Relaxed structures: GaNbO4

In GaNbO4, a fraction x of the Ga atoms was replaced by Lu. Every composition used one cell of 12 atoms with 2 of these sites, and the atoms and the lattice relaxed.

LuGaNb2O8 (Cm), relaxed in PBEsol:
{"group": "Cm", "cell": {"a": 12.885, "b": 3.869, "c": 6.827, "beta": 106.83}, "sites": [["Ga", "2a", 0.306, 0.5, 0.7052], ["Lu", "2a", 0.1971, 0, 0.3041], ["Nb", "2a", 0.0984, 0, 0.7136], ["Nb", "2a", 0.3965, 0.5, 0.2735], ["O", "2a", 0.0481, 0, 0.3719], ["O", "2a", 0.1257, 0, 0.9862], ["O", "2a", 0.1352, 0.5, 0.6901], ["O", "2a", 0.2581, 0, 0.6622], ["O", "2a", 0.2584, 0.5, 0.3689], ["O", "2a", 0.3597, 0.5, 0.9953], ["O", "2a", 0.3729, 0, 0.2911], ["O", "2a", 0.444, 0.5, 0.6379]]}
